Fe4Co8Al3Si (Pm-3m)

Fe4Co8Al3Si was derived from FeCo2Ge (Fm-3m) by replacing 25% of the Ge by Si in an ordered pattern, then replacing Ge by Al.

r2SCAN: meta-GGA DFT (VASP), gave the structure
PBEsol: plane-wave DFT (VASP), relaxed for itself
PET-OMat-S: machine-learned potential, relaxed for itself

Computing times, on virtual CPUs of a shared AMD EPYC server
Method | k-points | One run
r2SCAN (VASP) | 5×5×5 | not given
PBEsol (VASP) | 5×5×5 | not given
PET-OMat-S | n/a | under 1 s on 1 CPU
PBEsol+DMFT (w2dynamics) | 8×8×8 | 20 min on 8 CPUs
One run is the wall time to compute the 16-atom cell from scratch, at fixed geometry with those k-points, plus any analysis of its bands, orbitals and charges, which differs between methods. DMFT's k-points and times are for primitive cells, which can have fewer atoms, and one run covers its bands and all the iterations of its loop.

The density of states is a broadened average over interpolated bands, and can be 20% or more from the value at the Fermi level itself. The spins were started parallel, and another order may lie lower.

{"space_group": "Pm-3m (No. 221)", "abc_angstrom": [5.641, 5.641, 5.641], "angles": [90, 90, 90], "sites": [["Fe", "1a", 0, 0, 0], ["Fe", "3c", 0, 0.5, 0.5], ["Co", "8g", 0.2535, 0.2535, 0.2535], ["Si", "1b", 0.5, 0.5, 0.5], ["Al", "3d", 0, 0, 0.5]]}

Property | r2SCAN | PBEsol | PET-OMat-S
Formation energy (eV/atom) | −0.438 | −0.373 | −0.374
Spin moment per atom (μB) | 1.31 | 1.27 | n/a
Volume per atom (Å³) | 11.22 | 11.02 | 11.45
Bulk modulus (GPa) | n/a | n/a | 204
Density of states within 0.4 eV of E_F (states/eV per atom) | 0.26 | 0.65 | n/a

It has no band gap in r2SCAN. Dynamical mean-field theory (PBEsol+DMFT in w2dynamics; U = 7.3 eV and J = 0.88 eV on Co d; U = 6.6 eV and J = 0.82 eV on Fe d) describes the paramagnet at 600 K. Such results depend on U and J. The paramagnet is a bad metal, in which d electrons of Fe scatter too strongly to form quasiparticles, so it has no mass enhancement. It has unscreened d moments of up to 2.6 μB.

At 0 K, PET-OMat-S finds no imaginary vibration at the zone centre.